Relaxed structures: RbBrF2

In RbBrF2, a fraction x of the Rb atoms was replaced by Cs. Every composition used one cell of 12 atoms with 3 of these sites, and the atoms and the lattice relaxed.

RbBrF2 (started in R-3m), relaxed in mBEEF (VASP):
{"group": "C2/m", "cell": {"a": 7.938, "b": 4.585, "c": 6.584, "beta": 113.71}, "sites": [["Br", "2d", 0, 0.5, 0.5], ["F", "4i", 0.1086, 0.5, 0.8263], ["Rb", "2a", 0, 0, 0]]}

RbBrF2 (started in R-3m), relaxed in r2SCANh (our DFT code):
{"group": "C2/m", "cell": {"a": 7.956, "b": 4.594, "c": 6.455, "beta": 114.3}, "sites": [["Br", "2d", 0, 0.5, 0.5], ["F", "4i", 0.1112, 0.5, 0.8338], ["Rb", "2a", 0, 0, 0]]}

RbBrF2 (started in R-3m), relaxed in PBEsol+D3 (SIESTA):
{"group": "C2/m", "cell": {"a": 7.829, "b": 4.52, "c": 6.465, "beta": 113.88}, "sites": [["Br", "2d", 0, 0.5, 0.5], ["F", "4i", 0.1123, 0.5, 0.8376], ["Rb", "2a", 0, 0, 0]]}

CsRb2Br3F6 (C2/m), relaxed in r2SCAN (our DFT code):
{"group": "C2/m", "cell": {"a": 8.181, "b": 14.167, "c": 6.421, "beta": 113.91}, "sites": [["Br", "2d", 0, 0.5, 0.5], ["Br", "4h", 0, 0.1734, 0.5], ["Cs", "2a", 0, 0, 0], ["F", "4i", 0.0984, 0.5, 0.8364], ["F", "8j", 0.1231, 0.1737, 0.8358], ["Rb", "4g", 0, 0.333, 0]]}

CsRb2Br3F6 (C2/m), relaxed in mBEEF (VASP):
{"group": "C2/m", "cell": {"a": 8.118, "b": 14.061, "c": 6.653, "beta": 114.37}, "sites": [["Br", "2d", 0, 0.5, 0.5], ["Br", "4h", 0, 0.1743, 0.5], ["Cs", "2a", 0, 0, 0], ["F", "4i", 0.088, 0.5, 0.8231], ["F", "8j", 0.1162, 0.1746, 0.8243], ["Rb", "4g", 0, 0.3332, 0]]}

CsRb2Br3F6 (C2/m), relaxed in r2SCANh (our DFT code):
{"group": "C2/m", "cell": {"a": 8.142, "b": 14.102, "c": 6.435, "beta": 113.74}, "sites": [["Br", "2d", 0, 0.5, 0.5], ["Br", "4h", 0, 0.1735, 0.5], ["Cs", "2a", 0, 0, 0], ["F", "4i", 0.0972, 0.5, 0.833], ["F", "8j", 0.1221, 0.1738, 0.8325], ["Rb", "4g", 0, 0.333, 0]]}

CsRb2Br3F6 (C2/m), relaxed in HSE06 (our DFT code):
{"group": "C2/m", "cell": {"a": 8.142, "b": 14.095, "c": 6.753, "beta": 114.72}, "sites": [["Br", "2d", 0, 0.5, 0.5], ["Br", "4h", 0, 0.1736, 0.5], ["Cs", "2a", 0, 0, 0], ["F", "4i", 0.0861, 0.5, 0.8176], ["F", "8j", 0.1121, 0.1738, 0.8193], ["Rb", "4g", 0, 0.3333, 0]]}

CsRb2Br3F6 (C2/m), relaxed in PBEsol+D3 (SIESTA):
{"group": "C2/m", "cell": {"a": 8.002, "b": 13.854, "c": 6.479, "beta": 114.32}, "sites": [["Br", "2d", 0, 0.5, 0.5], ["Br", "4h", 0, 0.1733, 0.5], ["Cs", "2a", 0, 0, 0], ["F", "4i", 0.0971, 0.5, 0.8372], ["F", "8j", 0.1201, 0.1734, 0.8377], ["Rb", "4g", 0, 0.3332, 0]]}

Cs2RbBr3F6 (C2/m), relaxed in r2SCAN (our DFT code):
{"group": "C2/m", "cell": {"a": 8.386, "b": 14.516, "c": 6.485, "beta": 115.39}, "sites": [["Br", "2c", 0, 0, 0.5], ["Br", "4h", 0, 0.34, 0.5], ["Cs", "4g", 0, 0.1663, 0], ["F", "4i", 0.1291, 0, 0.8361], ["F", "8j", 0.1042, 0.3403, 0.8369], ["Rb", "2b", 0, 0.5, 0]]}

Cs2RbBr3F6 (C2/m), relaxed in r2SCANh (our DFT code):
{"group": "C2/m", "cell": {"a": 8.346, "b": 14.446, "c": 6.506, "beta": 115.15}, "sites": [["Br", "2c", 0, 0, 0.5], ["Br", "4h", 0, 0.3401, 0.5], ["Cs", "4g", 0, 0.1663, 0], ["F", "4i", 0.1281, 0, 0.832], ["F", "8j", 0.1029, 0.3404, 0.8329], ["Rb", "2b", 0, 0.5, 0]]}

Cs2RbBr3F6 (C2/m), relaxed in HSE06 (our DFT code):
{"group": "C2/m", "cell": {"a": 8.337, "b": 14.434, "c": 6.747, "beta": 114.42}, "sites": [["Br", "2c", 0, 0, 0.5], ["Br", "4h", 0, 0.3402, 0.5], ["Cs", "4g", 0, 0.1664, 0], ["F", "4i", 0.1226, 0, 0.8179], ["F", "8j", 0.0975, 0.3404, 0.8184], ["Rb", "2b", 0, 0.5, 0]]}

CsBrF2 (C2/m), relaxed in PBEsol (our DFT code):
{"group": "C2/m", "cell": {"a": 8.476, "b": 4.895, "c": 6.599, "beta": 115.88}, "sites": [["Br", "2d", 0, 0.5, 0.5], ["Cs", "2a", 0, 0, 0], ["F", "4i", 0.1095, 0.5, 0.8324]]}

CsBrF2 (C2/m), relaxed in r2SCAN (our DFT code):
{"group": "C2/m", "cell": {"a": 8.611, "b": 4.976, "c": 6.535, "beta": 117.45}, "sites": [["Br", "2d", 0, 0.5, 0.5], ["Cs", "2a", 0, 0, 0], ["F", "4i", 0.1101, 0.5, 0.84]]}

CsBrF2 (C2/m), relaxed in r2SCANh (our DFT code):
{"group": "C2/m", "cell": {"a": 8.572, "b": 4.952, "c": 6.547, "beta": 116.87}, "sites": [["Br", "2d", 0, 0.5, 0.5], ["Cs", "2a", 0, 0, 0], ["F", "4i", 0.1096, 0.5, 0.8355]]}

CsBrF2 (C2/m), relaxed in HSE06 (our DFT code):
{"group": "C2/m", "cell": {"a": 8.543, "b": 4.932, "c": 6.783, "beta": 115.09}, "sites": [["Br", "2d", 0, 0.5, 0.5], ["Cs", "2a", 0, 0, 0], ["F", "4i", 0.1055, 0.5, 0.8185]]}

CsBrF2 (C2/m), relaxed in PBEsol+D3 (SIESTA):
{"group": "C2/m", "cell": {"a": 8.428, "b": 4.867, "c": 6.423, "beta": 116.18}, "sites": [["Br", "2d", 0, 0.5, 0.5], ["Cs", "2a", 0, 0, 0], ["F", "4i", 0.1146, 0.5, 0.8458]]}
